Relaxed structures: In2Ga4As5Sb

One point defect at a time was put into In2Ga4As5Sb: As vacancy (site 1 of 5); In vacancy (next to 4 As). The perfect cell has 36 atoms. Its lattice was held, and the atoms relaxed.

In2Ga4As5Sb (P3m1), relaxed in PBEsol (Quantum ESPRESSO):
{"group": "P3m1", "cell": {"a": 4.151, "c": 20.5}, "sites": [["As", "1a", 0, 0, 0.8683], ["As", "1b", "1/3", "2/3", 0.0249], ["As", "1b", "1/3", "2/3", 0.5558], ["As", "1c", "2/3", "1/3", 0.2011], ["As", "1c", "2/3", "1/3", 0.7122], ["Ga", "1a", 0, 0, 0.5201], ["Ga", "1a", 0, 0, 0.9881], ["Ga", "1b", "1/3", "2/3", 0.6764], ["Ga", "1c", "2/3", "1/3", 0.8321], ["In", "1b", "1/3", "2/3", 0.1528], ["In", "1c", "2/3", "1/3", 0.3276], ["Sb", "1a", 0, 0, 0.3906]]}

A neutral As vacancy (site 1 of 5) in In2Ga4As5Sb (P3m1), 36-atom cell, relaxed in r2SCAN (VASP):
{"group": "P31m", "cell": {"a": 7.208, "c": 20.55}, "sites": [["As", "2b", "1/3", "2/3", 0.8699], ["As", "3c", 0, 0.3246, 0.0198], ["As", "3c", 0, 0.3347, 0.5584], ["As", "3c", 0, 0.6622, 0.1984], ["As", "3c", 0, 0.6715, 0.7184], ["Ga", "1a", 0, 0, 0.5213], ["Ga", "1a", 0, 0, 0.9623], ["Ga", "2b", "1/3", "2/3", 0.5206], ["Ga", "2b", "1/3", "2/3", 0.9886], ["Ga", "3c", 0, 0.3339, 0.6801], ["Ga", "3c", 0, 0.6793, 0.8404], ["In", "3c", 0, 0.3268, 0.1486], ["In", "3c", 0, 0.6663, 0.3256], ["Sb", "1a", 0, 0, 0.3901], ["Sb", "2b", "1/3", "2/3", 0.3901]]}

A neutral As vacancy (site 1 of 5) in In2Ga4As5Sb (P3m1), 36-atom cell, relaxed in PBEsol (Quantum ESPRESSO):
{"group": "P31m", "cell": {"a": 7.19, "c": 20.5}, "sites": [["As", "2b", "1/3", "2/3", 0.8696], ["As", "3c", 0, 0.3229, 0.0192], ["As", "3c", 0, 0.3348, 0.5585], ["As", "3c", 0, 0.6611, 0.198], ["As", "3c", 0, 0.6715, 0.7192], ["Ga", "1a", 0, 0, 0.5213], ["Ga", "1a", 0, 0, 0.96], ["Ga", "2b", "1/3", "2/3", 0.5205], ["Ga", "2b", "1/3", "2/3", 0.9884], ["Ga", "3c", 0, 0.3334, 0.6806], ["Ga", "3c", 0, 0.686, 0.8417], ["In", "3c", 0, 0.3254, 0.1481], ["In", "3c", 0, 0.6661, 0.3254], ["Sb", "1a", 0, 0, 0.39], ["Sb", "2b", "1/3", "2/3", 0.3901]]}

A neutral In vacancy (next to 4 As) in In2Ga4As5Sb (P3m1), 36-atom cell, spin-polarized, relaxed in r2SCAN (VASP):
{"group": "P31m", "cell": {"a": 7.208, "c": 20.55}, "sites": [["As", "1a", 0, 0, 0.0294], ["As", "1a", 0, 0, 0.5546], ["As", "2b", "1/3", "2/3", 0.0301], ["As", "2b", "1/3", "2/3", 0.5555], ["As", "3c", 0, 0.2796, 0.1933], ["As", "3c", 0, 0.3333, 0.7137], ["As", "3c", 0, 0.6672, 0.8719], ["Ga", "1a", 0, 0, 0.6758], ["Ga", "2b", "1/3", "2/3", 0.6763], ["Ga", "3c", 0, 0.3329, 0.8348], ["Ga", "3c", 0, 0.6654, 0.5172], ["Ga", "3c", 0, 0.6671, 0.9936], ["In", "2b", "1/3", "2/3", 0.1615], ["In", "3c", 0, 0.334, 0.318], ["Sb", "3c", 0, 0.6675, 0.3872]]}

A neutral In vacancy (next to 4 As) in In2Ga4As5Sb (P3m1), 36-atom cell, spin-polarized, relaxed in PBEsol (Quantum ESPRESSO):
{"group": "P31m", "cell": {"a": 7.19, "c": 20.5}, "sites": [["As", "1a", 0, 0, 0.0401], ["As", "1a", 0, 0, 0.554], ["As", "2b", "1/3", "2/3", 0.0295], ["As", "2b", "1/3", "2/3", 0.5548], ["As", "3c", 0, 0.2705, 0.1904], ["As", "3c", 0, 0.3335, 0.714], ["As", "3c", 0, 0.6678, 0.8733], ["Ga", "1a", 0, 0, 0.6759], ["Ga", "2b", "1/3", "2/3", 0.6764], ["Ga", "3c", 0, 0.3333, 0.836], ["Ga", "3c", 0, 0.6651, 0.5169], ["Ga", "3c", 0, 0.6747, 0.9959], ["In", "2b", "1/3", "2/3", 0.1605], ["In", "3c", 0, 0.335, 0.3152], ["Sb", "3c", 0, 0.6689, 0.386]]}
